Computed properties of Pt2VSi (P21/m)

This crystal was modelled from Pt2GeSi (P21/m; itself made from PtSi by substitution) by replacing Ge by V.

PBEsol: plane-wave DFT (VASP), gave the structure
PET-OMat-S: machine-learned potential, relaxed for itself
r2SCAN+rVV10: meta-GGA DFT (VASP), at the PBEsol geometry

Computing times, on virtual CPUs of a shared server
Method | k-points | One run
PBEsol (VASP) | 7×10×6 | 3.2 min on 2 CPUs
r2SCAN+rVV10 (VASP) | 7×10×6 | 4.7 min on 4 CPUs
PET-OMat-S | n/a | under 1 s on 1 CPU
One run is the wall time to compute the 8-atom cell from scratch, at fixed geometry with those k-points, plus any analysis of its bands, orbitals and charges, which differs between methods.

The cell's proportions changed by 49% as it relaxed. The density of states is a broadened average over interpolated bands, and can be 20% or more from the value at the Fermi level itself.

Formation energy (eV/atom): PBEsol gives −0.490, PET-OMat-S gives −0.443
Volume per atom (Å³): PBEsol gives 14.40, PET-OMat-S gives 15.24
Bulk modulus (GPa): PET-OMat-S gives 140
Density of states at E_F (states/eV per atom): PBEsol gives 0.73, r2SCAN+rVV10 gives 0.66

It has no band gap in PBEsol, and the states at the Fermi level are mainly V d and Pt d.

At 0 K, PET-OMat-S finds no imaginary vibration in a supercell of 64 atoms.

The crystal is monoclinic (P21/m). Its primitive cell in extended XYZ format, in Å:
8
Lattice="4.8646 0 0.4204 0 4.3994 0 0.3953 0 5.4181" pbc="T T T"
Si 3.233 1.1 1.198
Si 2.027 3.3 4.64
V 0.781 1.1 1.984
V 4.479 3.3 3.854
Pt 3.063 1.1 3.657
Pt 2.197 3.3 2.182
Pt 0.516 1.1 4.596
Pt 4.744 3.3 1.243